Relaxed structures: MgPb2O3

In MgPb2O3, every Pb atom was replaced by Cu or Ge. Each began in the structure of MgPb2O3, and the atoms and the lattice relaxed within its symmetry.

MgCu2O3 (P4mm), unstable to distortion according to a learned potential, relaxed in rev-vdW-DF2 (VASP):
{"group": "P4mm", "cell": {"a": 3.864, "c": 9.996}, "sites": [["Cu", "1a", 0, 0, 0.3559], ["Cu", "1b", 0.5, 0.5, 0.304], ["Cu", "1b", 0.5, 0.5, 0.6369], ["Cu", "1b", 0.5, 0.5, 0.9763], ["Mg", "1a", 0, 0, 0.0513], ["Mg", "1a", 0, 0, 0.6968], ["O", "2c", 0, 0.5, 0.0016], ["O", "2c", 0, 0.5, 0.3249], ["O", "2c", 0, 0.5, 0.6629]]}
